Relaxed structures: ReSTe

In ReSTe, every Re atom was replaced by Nb, Mo, Ta or W. Each began in the structure of ReSTe, and the atoms and the lattice relaxed within its symmetry.

ReSTe (R3m), unstable to distortion according to a learned potential, relaxed in r2SCAN+D3(BJ) (our DFT code):
{"group": "R3m", "cell": {"a": 3.273, "c": 20.233}, "sites": [["Re", "3a", 0, 0, 0.9901], ["S", "3a", 0, 0, 0.5873], ["Te", "3a", 0, 0, 0.7566]]}

ReSTe (R3m), unstable to distortion according to a learned potential, relaxed in rVV10 (our DFT code):
{"group": "R3m", "cell": {"a": 3.336, "c": 20.361}, "sites": [["Re", "3a", 0, 0, 0.9898], ["S", "3a", 0, 0, 0.5866], ["Te", "3a", 0, 0, 0.7576]]}

ReSTe (R3m), unstable to distortion according to a learned potential, relaxed in rev-vdW-DF2 (CP2K):
{"group": "R3m", "cell": {"a": 3.281, "c": 20.453}, "sites": [["Re", "3a", 0, 0, 0.0106], ["S", "3a", 0, 0, 0.4132], ["Te", "3a", 0, 0, 0.2422]]}

NbSTe (R3m), relaxed in r2SCAN+D3(BJ) (our DFT code):
{"group": "R3m", "cell": {"a": 3.508, "c": 19.624}, "sites": [["Nb", "3a", 0, 0, 0.9913], ["S", "3a", 0, 0, 0.5859], ["Te", "3a", 0, 0, 0.7568]]}

NbSTe (R3m), relaxed in rVV10 (our DFT code):
{"group": "R3m", "cell": {"a": 3.556, "c": 19.769}, "sites": [["Nb", "3a", 0, 0, 0.009], ["S", "3a", 0, 0, 0.4147], ["Te", "3a", 0, 0, 0.2423]]}

NbSTe (R3m), relaxed in rev-vdW-DF2 (CP2K):
{"group": "R3m", "cell": {"a": 3.522, "c": 19.709}, "sites": [["Nb", "3a", 0, 0, 0.9909], ["S", "3a", 0, 0, 0.5852], ["Te", "3a", 0, 0, 0.7579]]}

MoSTe (R3m), relaxed in rVV10 (our DFT code):
{"group": "R3m", "cell": {"a": 3.409, "c": 19.775}, "sites": [["Mo", "3a", 0, 0, 0.0073], ["S", "3a", 0, 0, 0.4154], ["Te", "3a", 0, 0, 0.2433]]}

MoSTe (R3m), relaxed in rev-vdW-DF2 (CP2K):
{"group": "R3m", "cell": {"a": 3.378, "c": 19.709}, "sites": [["Mo", "3a", 0, 0, 0.9925], ["S", "3a", 0, 0, 0.5845], ["Te", "3a", 0, 0, 0.757]]}

TaSTe (R3m), relaxed in r2SCAN+D3(BJ) (our DFT code):
{"group": "R3m", "cell": {"a": 3.496, "c": 19.701}, "sites": [["S", "3a", 0, 0, 0.5862], ["Ta", "3a", 0, 0, 0.9916], ["Te", "3a", 0, 0, 0.7562]]}

TaSTe (R3m), relaxed in rVV10 (our DFT code):
{"group": "R3m", "cell": {"a": 3.545, "c": 19.811}, "sites": [["S", "3a", 0, 0, 0.4146], ["Ta", "3a", 0, 0, 0.0087], ["Te", "3a", 0, 0, 0.2427]]}

TaSTe (R3m), relaxed in rev-vdW-DF2 (CP2K):
{"group": "R3m", "cell": {"a": 3.506, "c": 19.76}, "sites": [["S", "3a", 0, 0, 0.5857], ["Ta", "3a", 0, 0, 0.9912], ["Te", "3a", 0, 0, 0.7572]]}

WSTe (R3m), relaxed in r2SCAN+D3(BJ) (our DFT code):
{"group": "R3m", "cell": {"a": 3.346, "c": 19.828}, "sites": [["S", "3a", 0, 0, 0.5856], ["Te", "3a", 0, 0, 0.7554], ["W", "3a", 0, 0, 0.993]]}

WSTe (R3m), relaxed in rVV10 (our DFT code):
{"group": "R3m", "cell": {"a": 3.403, "c": 19.945}, "sites": [["S", "3a", 0, 0, 0.4152], ["Te", "3a", 0, 0, 0.2436], ["W", "3a", 0, 0, 0.0072]]}

WSTe (R3m), relaxed in rev-vdW-DF2 (CP2K):
{"group": "R3m", "cell": {"a": 3.366, "c": 19.898}, "sites": [["S", "3a", 0, 0, 0.4149], ["Te", "3a", 0, 0, 0.2437], ["W", "3a", 0, 0, 0.0074]]}

NbSTe (R3m), held on the lattice of ReSTe, relaxed in r2SCAN+D3(BJ) (our DFT code):
{"group": "R3m", "cell": {"a": 3.273, "c": 20.23}, "sites": [["Nb", "3a", 0, 0, 0.9913], ["S", "3a", 0, 0, 0.5829], ["Te", "3a", 0, 0, 0.7598]]}

NbSTe (R3m), held on the lattice of ReSTe, relaxed in rVV10 (our DFT code):
{"group": "R3m", "cell": {"a": 3.336, "c": 20.362}, "sites": [["Nb", "3a", 0, 0, 0.9912], ["S", "3a", 0, 0, 0.5827], ["Te", "3a", 0, 0, 0.7601]]}

NbSTe (R3m), held on the lattice of ReSTe, relaxed in rev-vdW-DF2 (CP2K):
{"group": "R3m", "cell": {"a": 3.282, "c": 20.454}, "sites": [["Nb", "3a", 0, 0, 0.9903], ["S", "3a", 0, 0, 0.5815], ["Te", "3a", 0, 0, 0.7622]]}
